P2TeO8 (C2/m)

P2TeO8 was derived from P2WO8 (P21/c) by replacing W by Te, then relaxing it anew from a structure of space group C2/m.

We optimised the atoms and lattice with plane-wave PBE+D3(BJ) in VASP, keeping the symmetry. We then ran the hybrid HSE06@PBE (GPAW) on the result. For comparison we relaxed it with the machine-learned potential MACE-MPA-0+D3(BJ).

Computing times, on virtual CPUs of a shared server
Method | k-points | One run
PBE+D3(BJ) (VASP) | 4×4×3 | not given
r2SCAN (VASP) | 4×4×3 | not given
HSE06@PBE (GPAW) | 2×2×2 | 4.8 min on 4 CPUs
MACE-MPA-0+D3(BJ) | n/a | 1 s on 1 CPU
One run is the wall time to compute the 22-atom cell from scratch, at fixed geometry with those k-points, plus any analysis of its bands, orbitals and charges, which differs between methods.

Spin-orbit coupling is left out of the properties listed below, though the crystal holds Te. The formation energy's elemental references include orthorhombic P.

The crystal is monoclinic, C2/m (No. 12), with a = 15.865 Å, b = 5.214 Å, c = 6.960 Å, β = 102.5°. Its sites are O 8j (0.1131, 0.262, 0.098), 4i (0.3603, 0, 0.180), 8j (0.1230, 0.260, 0.513), 4i (0.7601, 0, 0.141), 4i (0.0075, 0, 0.741), 4i (0.2364, 0, 0.366); P 4i (0.3341, 0, 0.382), 4i (0.6669, 0, 0.056); Te 4i (0.1069, 0, 0.297). Te has 6 O at 1.78 to 2.01 Å; P has 4 O at 1.47 to 1.60 Å.

Property | PBE+D3(BJ) | HSE06@PBE | MACE-MPA-0+D3(BJ)
Band gap (eV) | 1.04 | 2.75 | n/a
Formation energy (eV/atom) | −1.529 | n/a | −1.707
Volume per atom (Å³) | 12.78 | n/a | 12.69
Harmonic-mean electron mass (m_e) | 0.695 | n/a | n/a

In PBE+D3(BJ) the gap is nearly direct; the valence edge is mainly O p; the conduction edge is mainly O p and Te s.

At 0 K, MACE-MPA-0+D3(BJ) finds it unstable, with imaginary vibration at the zone centre (down to 71i cm⁻¹). In PBE+D3(BJ) another structure, of space group Pnnm, lies 23 meV/atom lower.